Relaxed structures: In3GaPSb3

In In3GaPSb3, one P atom in 4 was replaced by Si or Sn. All runs used one cell of 32 atoms, in which the atoms and the lattice relaxed.

In3GaPSb3 (P1), relaxed in SG4 (VASP):
32
Lattice="-7.281 -6.6041 0.0049 -5.955 2.2046 -7.575 8.6096 -2.2012 -7.5803" pbc="T T T"
In 2.591 0 -14.956
Ga -1.097 -4.401 -13.24
P 1.219 0.001 -12.791
In -5.392 -4.401 -11.566
In 1.89 -2.2 -11.57
Sb -2.621 -4.395 -11.078
Sb 4.661 -2.194 -11.082
Sb -2.622 0.009 -11.079
In -2.059 -6.595 -9.461
In -9.342 -4.393 -9.459
In -2.06 -2.192 -9.462
Sb 0.7 -6.608 -9.002
Sb -6.582 -4.405 -8.999
Sb 0.7 -2.204 -9.003
In 1.265 -4.405 -7.377
In -6.018 -2.203 -7.375
In 1.264 -0.002 -7.379
Sb -3.227 -6.604 -6.924
Sb -10.509 -4.402 -6.921
Sb 4.055 -4.404 -6.928
Sb -3.227 -2.201 -6.925
Ga -2.425 -4.402 -5.662
Ga 4.857 -2.202 -5.666
Ga -2.425 0.001 -5.663
P -0.108 -4.404 -5.212
P -7.39 -2.201 -5.209
P -0.108 0 -5.213
In -6.719 -4.402 -3.988
In 0.563 -2.202 -3.992
Sb -3.948 -4.397 -3.501
In -3.387 -2.194 -1.885
Sb -0.628 -2.206 -1.425

In3GaPSb3 (started in P1), relaxed in HSE06 (our DFT code):
{"group": "Cm", "cell": {"a": 14.637, "b": 4.437, "c": 7.724, "beta": 99.95}, "sites": [["Ga", "2a", 0.2356, 0, 0.7476], ["In", "2a", 0.0016, 0, 0.9755], ["In", "2a", 0.0092, 0.5, 0.5254], ["In", "2a", 0.2551, 0.5, 0.2502], ["P", "2a", 0.0701, 0, 0.6885], ["Sb", "2a", 0.0606, 0.5, 0.1873], ["Sb", "2a", 0.3047, 0.5, 0.9154], ["Sb", "2a", 0.3133, 0, 0.4602]]}

In3GaPSb3 (P1), relaxed in LDA (CP2K):
32
Lattice="-7.2369 -6.5629 0.0032 -5.9205 2.1906 -7.5221 8.5567 -2.1884 -7.5254" pbc="T T T"
In 2.582 0.001 -14.858
Ga -1.106 -4.372 -13.144
P 1.207 0.002 -12.704
In -5.358 -4.373 -11.477
In 1.879 -2.186 -11.479
Sb -2.609 -4.373 -10.991
Sb 4.629 -2.187 -10.994
Sb -2.61 0.003 -10.992
In -2.041 -6.561 -9.397
In -9.28 -4.372 -9.395
In -2.042 -2.185 -9.398
Sb 0.692 -6.565 -8.936
Sb -6.546 -4.376 -8.935
Sb 0.692 -2.189 -8.937
In 1.264 -4.377 -7.334
In -5.974 -2.187 -7.332
In 1.263 -0.001 -7.335
Sb -3.206 -6.562 -6.882
Sb -10.444 -4.372 -6.881
Sb 4.032 -4.375 -6.885
Sb -3.207 -2.185 -6.883
Ga -2.424 -4.373 -5.621
Ga 4.814 -2.186 -5.623
Ga -2.425 0.003 -5.621
P -0.11 -4.376 -5.18
P -7.349 -2.186 -5.178
P -0.111 0.001 -5.18
In -6.676 -4.374 -3.953
In 0.561 -2.187 -3.956
Sb -3.927 -4.375 -3.468
In -3.36 -2.186 -1.874
Sb -0.627 -2.19 -1.413

Si substituting for P in In3GaPSb3 (P1), 1 in 4, relaxed in r2SCAN (our DFT code):
32
Lattice="-7.342 -6.6417 -0.0101 -6.012 2.2078 -7.6653 8.6487 -2.1943 -7.6335" pbc="T T T"
In -4.759 -6.616 -15.092
Ga -1.16 -4.401 -13.356
P 1.196 0.005 -12.906
In -5.478 -4.402 -11.7
In 1.869 -2.2 -11.682
Sb -2.683 -4.442 -11.167
Sb 4.659 -2.195 -11.169
Sb -2.667 0.025 -11.173
In -9.387 -4.412 -9.567
In -2.094 -2.208 -9.569
In -2.076 -6.637 -9.534
Sb 0.693 -6.622 -9.089
Sb -6.624 -4.439 -9.084
Sb 0.678 -2.226 -9.112
In -6.092 -2.195 -7.48
In 1.235 -0.025 -7.452
In 1.255 -4.412 -7.433
Sb -3.303 -6.646 -7.001
Sb -10.593 -4.423 -7.019
Sb 4.078 -4.409 -7.01
Sb -3.29 -2.206 -7.015
Ga -2.492 -4.423 -5.733
Ga 4.87 -2.205 -5.698
Ga -2.465 -0.003 -5.725
Si -0.149 -4.42 -5.268
P -7.466 -2.216 -5.287
P -0.131 0.006 -5.261
In -6.801 -4.43 -4.043
In 0.553 -2.226 -4.049
Sb -4.016 -4.426 -3.54
In -3.376 -2.219 -1.924
Sb -0.613 -2.178 -1.442

Si substituting for P in In3GaPSb3 (P1), 1 in 4, relaxed in PBEsol (our DFT code):
32
Lattice="-7.3054 -6.6058 -0.0084 -5.9793 2.1946 -7.6224 8.6045 -2.1795 -7.5924" pbc="T T T"
In -4.735 -6.577 -15.006
Ga -1.152 -4.374 -13.282
P 1.197 0.006 -12.833
In -5.445 -4.383 -11.637
In 1.864 -2.187 -11.62
Sb -2.67 -4.419 -11.104
Sb 4.637 -2.18 -11.108
Sb -2.651 0.027 -11.111
In -2.068 -6.6 -9.474
In -9.339 -4.387 -9.508
In -2.089 -2.196 -9.513
Sb 0.672 -2.215 -9.066
Sb 0.69 -6.583 -9.041
Sb -6.585 -4.415 -9.037
In 1.248 -4.386 -7.393
In -6.064 -2.181 -7.438
In 1.225 -0.026 -7.412
Sb -3.294 -6.608 -6.958
Sb -10.542 -4.399 -6.976
Sb 4.052 -4.382 -6.971
Sb -3.279 -2.193 -6.974
Ga -2.48 -4.398 -5.703
Ga 4.847 -2.191 -5.668
Ga -2.449 -0.003 -5.694
P -7.423 -2.204 -5.255
Si -0.145 -4.395 -5.235
P -0.124 0.006 -5.229
In -6.764 -4.405 -4.023
In 0.555 -2.209 -4.029
Sb -3.995 -4.403 -3.521
In -3.36 -2.207 -1.91
Sb -0.608 -2.163 -1.439

Si substituting for P in In3GaPSb3 (P1), 1 in 4, relaxed in SG4 (VASP):
32
Lattice="-7.2937 -6.5944 -0.0078 -5.9689 2.1906 -7.6145 8.5903 -2.1746 -7.585" pbc="T T T"
In -4.729 -6.563 -14.983
Ga -1.145 -4.365 -13.27
P 1.195 0.005 -12.816
In -5.437 -4.377 -11.629
In 1.861 -2.183 -11.612
Sb -2.665 -4.413 -11.098
Sb 4.631 -2.174 -11.102
Sb -2.644 0.028 -11.107
In -2.066 -6.588 -9.46
In -9.322 -4.379 -9.496
In -2.093 -2.192 -9.503
Sb 0.67 -2.212 -9.059
Sb 0.692 -6.57 -9.032
Sb -6.568 -4.408 -9.027
In 1.242 -4.376 -7.379
In -6.059 -2.175 -7.425
In 1.216 -0.029 -7.398
Sb -10.524 -4.392 -6.966
Sb 4.045 -4.373 -6.964
Sb -3.276 -2.189 -6.963
Sb -3.293 -6.598 -6.947
Ga -2.473 -4.391 -5.701
Ga 4.845 -2.187 -5.665
Ga -2.439 -0.003 -5.69
Si -0.146 -4.387 -5.225
P -7.411 -2.2 -5.246
P -0.125 0.007 -5.22
In -6.754 -4.396 -4.022
In 0.555 -2.203 -4.029
Sb -3.987 -4.396 -3.523
In -3.354 -2.204 -1.909
Sb -0.602 -2.156 -1.439

Si substituting for P in In3GaPSb3 (P1), 1 in 4, relaxed in HSE06 (our DFT code):
32
Lattice="-7.3494 -6.633 -0.004 -6.0198 2.2138 -7.6452 8.6742 -2.2032 -7.6255" pbc="T T T"
In -4.749 -6.61 -15.065
Ga -1.143 -4.4 -13.329
P 1.217 0 -12.884
In -5.467 -4.4 -11.673
In 1.887 -2.202 -11.659
Sb -2.675 -4.439 -11.139
Sb 4.676 -2.2 -11.146
Sb -2.663 0.025 -11.145
In -2.065 -6.633 -9.509
In -9.393 -4.401 -9.539
In -2.085 -2.208 -9.544
Sb 0.699 -6.622 -9.074
Sb -6.632 -4.432 -9.066
Sb 0.684 -2.226 -9.095
In -6.095 -2.189 -7.464
In 1.274 -4.413 -7.423
In 1.244 -0.024 -7.441
Sb -3.304 -6.641 -6.985
Sb -10.611 -4.413 -7
Sb 4.092 -4.413 -7.003
Sb -3.296 -2.203 -7
Ga -2.488 -4.418 -5.712
Ga 4.889 -2.209 -5.69
Ga -2.465 0 -5.711
Si -0.132 -4.42 -5.259
P -7.467 -2.207 -5.272
P -0.121 0.01 -5.251
In -6.804 -4.419 -4.026
In 0.565 -2.22 -4.04
Sb -4.023 -4.421 -3.524
In -3.376 -2.213 -1.915
Sb -0.616 -2.18 -1.443

Si substituting for P in In3GaPSb3 (P1), 1 in 4, relaxed in LDA (CP2K):
32
Lattice="-7.2477 -6.5554 -0.0075 -5.9311 2.1779 -7.5571 8.5378 -2.1633 -7.5296" pbc="T T T"
In -4.692 -6.528 -14.883
Ga -1.148 -4.342 -13.17
P 1.187 0.007 -12.725
In -5.398 -4.347 -11.534
In 1.853 -2.17 -11.52
Sb -2.647 -4.385 -11.007
Sb 4.602 -2.165 -11.012
Sb -2.629 0.025 -11.014
In -2.049 -6.551 -9.396
In -9.264 -4.354 -9.428
In -2.066 -2.18 -9.432
Sb 0.684 -6.533 -8.964
Sb -6.535 -4.381 -8.96
Sb 0.67 -2.197 -8.987
In -6.011 -2.165 -7.378
In 1.222 -0.025 -7.352
In 1.242 -4.353 -7.333
Sb -3.264 -6.556 -6.901
Sb -10.457 -4.366 -6.918
Sb 4.021 -4.348 -6.915
Sb -3.25 -2.178 -6.916
Ga -2.463 -4.364 -5.653
Ga 4.803 -2.174 -5.621
Ga -2.435 -0.003 -5.646
Si -0.144 -4.362 -5.193
P -7.366 -2.188 -5.211
P -0.124 0.005 -5.185
In -6.707 -4.371 -3.984
In 0.554 -2.195 -3.991
Sb -3.962 -4.369 -3.488
In -3.333 -2.19 -1.894
Sb -0.605 -2.148 -1.427

Sn substituting for P in In3GaPSb3 (P1), 1 in 4, relaxed in r2SCAN (our DFT code):
32
Lattice="-7.3765 -6.7003 -0.0149 -6.0464 2.2287 -7.6978 8.6813 -2.2102 -7.6509" pbc="T T T"
In -4.778 -6.665 -15.13
Ga -1.176 -4.446 -13.407
P 1.19 -0.026 -12.951
In -5.473 -4.581 -11.661
In 1.86 -2.23 -11.74
Sb -2.672 -4.5 -11.187
Sb 4.657 -2.199 -11.196
Sb -2.65 0.044 -11.186
In -2.08 -6.702 -9.558
In -9.412 -4.438 -9.601
In -2.132 -2.235 -9.611
Sb 0.654 -2.228 -9.179
Sb 0.697 -6.707 -9.122
Sb -6.651 -4.484 -9.072
In 1.351 -4.44 -7.603
In -6.137 -2.191 -7.526
In 1.205 -0.05 -7.481
Sb -3.338 -2.196 -7.053
Sb -3.364 -6.738 -7.042
Sb -10.636 -4.464 -7.05
Sb 4.141 -4.447 -7.038
Ga -2.685 -4.469 -5.798
Ga 4.888 -2.221 -5.708
Ga -2.492 0.003 -5.735
Sn -0.148 -4.458 -5.264
P -7.507 -2.233 -5.32
P -0.148 0.046 -5.279
In -6.861 -4.449 -4.074
In 0.605 -2.097 -3.991
Sb -4.076 -4.466 -3.523
In -3.385 -2.224 -1.966
Sb -0.627 -2.169 -1.421

Sn substituting for P in In3GaPSb3 (P1), 1 in 4, relaxed in PBEsol (our DFT code):
32
Lattice="-7.3375 -6.6642 -0.0134 -6.012 2.2157 -7.6554 8.6345 -2.1957 -7.6103" pbc="T T T"
In -4.75 -6.628 -15.044
Ga -1.168 -4.419 -13.336
P 1.191 -0.026 -12.88
In 1.853 -2.218 -11.68
In -5.439 -4.562 -11.597
Sb -2.657 -4.477 -11.127
Sb 4.632 -2.182 -11.137
Sb -2.632 0.045 -11.125
In -2.128 -2.223 -9.556
In -2.071 -6.665 -9.5
In -9.358 -4.413 -9.545
Sb 0.695 -6.67 -9.074
Sb 0.647 -2.217 -9.133
Sb -6.609 -4.459 -9.022
In 1.343 -4.414 -7.56
In -6.107 -2.174 -7.484
In 1.193 -0.053 -7.439
Sb -3.354 -6.702 -7.002
Sb -10.579 -4.441 -7.009
Sb 4.116 -4.42 -7.001
Sb -3.324 -2.181 -7.012
Ga -2.672 -4.444 -5.769
Ga 4.864 -2.207 -5.681
Ga -2.476 0.002 -5.704
P -7.461 -2.222 -5.289
Sn -0.146 -4.434 -5.23
P -0.141 0.046 -5.247
In -6.822 -4.424 -4.052
In 0.607 -2.08 -3.97
Sb -4.054 -4.443 -3.503
In -3.369 -2.211 -1.955
Sb -0.624 -2.153 -1.419

Sn substituting for P in In3GaPSb3 (P1), 1 in 4, relaxed in SG4 (VASP):
32
Lattice="-7.3246 -6.654 -0.0135 -6.0014 2.212 -7.6466 8.6179 -2.191 -7.6002" pbc="T T T"
In -4.741 -6.616 -15.017
Ga -1.161 -4.411 -13.323
P 1.186 -0.027 -12.862
In 1.845 -2.214 -11.669
In -5.431 -4.562 -11.584
Sb -2.652 -4.472 -11.12
Sb 4.62 -2.173 -11.128
Sb -2.623 0.047 -11.117
In -2.067 -6.652 -9.484
In -9.335 -4.406 -9.533
In -2.137 -2.221 -9.545
Sb 0.698 -6.66 -9.059
Sb 0.638 -2.217 -9.126
Sb -6.587 -4.453 -9.007
In 1.339 -4.404 -7.544
In -6.101 -2.166 -7.47
In 1.179 -0.06 -7.426
Sb -3.355 -6.695 -6.992
Sb -10.556 -4.435 -7
Sb 4.111 -4.411 -6.992
Sb -3.322 -2.174 -6.999
Ga -2.671 -4.439 -5.77
Ga 4.861 -2.203 -5.677
Ga -2.466 0.003 -5.696
P -7.448 -2.219 -5.28
Sn -0.151 -4.426 -5.215
P -0.143 0.049 -5.236
In -6.812 -4.415 -4.05
In 0.609 -2.071 -3.967
Sb -4.046 -4.438 -3.504
In -3.365 -2.206 -1.958
Sb -0.62 -2.145 -1.418

Sn substituting for P in In3GaPSb3 (P1), 1 in 4, relaxed in HSE06 (our DFT code):
32
Lattice="-7.3906 -6.6937 -0.0058 -6.0569 2.2356 -7.652 8.728 -2.2309 -7.6343" pbc="T T T"
In -4.754 -6.676 -15.072
Ga -1.142 -4.458 -13.35
P 1.228 -0.045 -12.902
In 1.891 -2.249 -11.682
In -5.442 -4.594 -11.618
Sb 4.689 -2.215 -11.15
Sb -2.65 -4.506 -11.135
Sb -2.64 0.036 -11.13
In -2.119 -2.243 -9.559
In -2.067 -6.71 -9.509
In -9.419 -4.433 -9.549
Sb 0.706 -6.717 -9.081
Sb 0.665 -2.24 -9.127
Sb -6.658 -4.478 -9.042
In 1.406 -4.459 -7.571
In -6.141 -2.189 -7.489
In 1.225 -0.048 -7.454
Sb -3.361 -6.735 -7.005
Sb -10.66 -4.455 -7.009
Sb 4.183 -4.46 -7.022
Sb -3.347 -2.195 -7.016
Ga -2.676 -4.463 -5.748
Ga 4.923 -2.231 -5.691
Ga -2.495 0.005 -5.705
P -7.513 -2.228 -5.288
P -0.138 0.051 -5.26
Sn -0.131 -4.462 -5.248
In -6.874 -4.441 -4.035
In 0.625 -2.09 -3.985
Sb -4.097 -4.464 -3.493
In -3.38 -2.221 -1.957
Sb -0.625 -2.177 -1.43

Sn substituting for P in In3GaPSb3 (P1), 1 in 4, relaxed in LDA (CP2K):
32
Lattice="-7.277 -6.6086 -0.0123 -5.9618 2.1975 -7.588 8.5653 -2.1785 -7.5458" pbc="T T T"
In -4.707 -6.573 -14.918
Ga -1.163 -4.382 -13.221
P 1.18 -0.021 -12.768
In 1.843 -2.198 -11.576
In -5.394 -4.512 -11.496
Sb -2.636 -4.437 -11.028
Sb 4.598 -2.167 -11.039
Sb -2.613 0.043 -11.027
In -9.283 -4.377 -9.463
In -2.103 -2.204 -9.472
In -2.052 -6.609 -9.42
Sb 0.646 -2.199 -9.051
Sb 0.688 -6.614 -8.995
Sb -6.558 -4.423 -8.945
In 1.329 -4.379 -7.491
In -6.051 -2.159 -7.421
In 1.192 -0.051 -7.377
Sb -3.293 -2.167 -6.952
Sb -3.319 -6.641 -6.941
Sb -10.492 -4.404 -6.949
Sb 4.079 -4.383 -6.941
Ga -2.637 -4.405 -5.712
Ga -2.46 0.001 -5.657
Ga 4.818 -2.188 -5.633
Sn -0.141 -4.398 -5.191
P -7.401 -2.204 -5.242
P -0.139 0.04 -5.202
In -6.761 -4.39 -4.012
In 0.6 -2.077 -3.935
Sb -4.017 -4.405 -3.473
In -3.341 -2.193 -1.934
Sb -0.619 -2.138 -1.406
